Relaxed structures: Ge2SbGaTe5

In Ge2SbGaTe5, one Sb atom in 4 was replaced by Zn or Hg. All runs used one cell of 36 atoms, in which the atoms and the lattice relaxed.

Zn substituting for Sb in Ge2SbGaTe5 (P3m1), 1 in 4, relaxed in rev-vdW-DF2 (VASP):
{"group": "P3m1", "cell": {"a": 8.343, "c": 16.76}, "sites": [["Ga", "1a", 0, 0, 0.3195], ["Ga", "3d", 0.0017, 0.5008, 0.3242], ["Ge", "1b", "1/3", "2/3", 0.1042], ["Ge", "1c", "2/3", "1/3", 0.8878], ["Ge", "3d", 0.1657, 0.3314, 0.9011], ["Ge", "3d", 0.3347, 0.1673, 0.1108], ["Sb", "3d", 0.0004, 0.5002, 0.6767], ["Te", "1a", 0, 0, 0.0086], ["Te", "1b", "1/3", "2/3", 0.4059], ["Te", "1b", "1/3", "2/3", 0.8022], ["Te", "1c", "2/3", "1/3", 0.2117], ["Te", "1c", "2/3", "1/3", 0.5701], ["Te", "3d", 0.1639, 0.3279, 0.5773], ["Te", "3d", 0.1667, 0.3335, 0.2107], ["Te", "3d", 0.3208, 0.1604, 0.7983], ["Te", "3d", 0.3319, 0.166, 0.4057], ["Te", "3d", 0.5012, 0.0024, 0.0061], ["Zn", "1a", 0, 0, 0.6567]]}

Hg substituting for Sb in Ge2SbGaTe5 (P3m1), 1 in 4, relaxed in rev-vdW-DF2 (VASP):
{"group": "P3m1", "cell": {"a": 8.382, "c": 16.657}, "sites": [["Ga", "1a", 0, 0, 0.3217], ["Ga", "3d", 0.5, 0, 0.3234], ["Ge", "1b", "1/3", "2/3", 0.1079], ["Ge", "1c", "2/3", "1/3", 0.8942], ["Ge", "3d", 0.1658, 0.3316, 0.8999], ["Ge", "3d", 0.3338, 0.1669, 0.1102], ["Hg", "1a", 0, 0, 0.6705], ["Sb", "3d", 0.0035, 0.5017, 0.6724], ["Te", "1a", 0, 0, 0.0085], ["Te", "1b", "1/3", "2/3", 0.406], ["Te", "1b", "1/3", "2/3", 0.8011], ["Te", "1c", "2/3", "1/3", 0.2122], ["Te", "1c", "2/3", "1/3", 0.5677], ["Te", "3d", 0, 0.5, 0.0077], ["Te", "3d", 0.1661, 0.3322, 0.2118], ["Te", "3d", 0.1689, 0.3378, 0.5703], ["Te", "3d", 0.3297, 0.1649, 0.8007], ["Te", "3d", 0.3329, 0.1664, 0.4069]]}
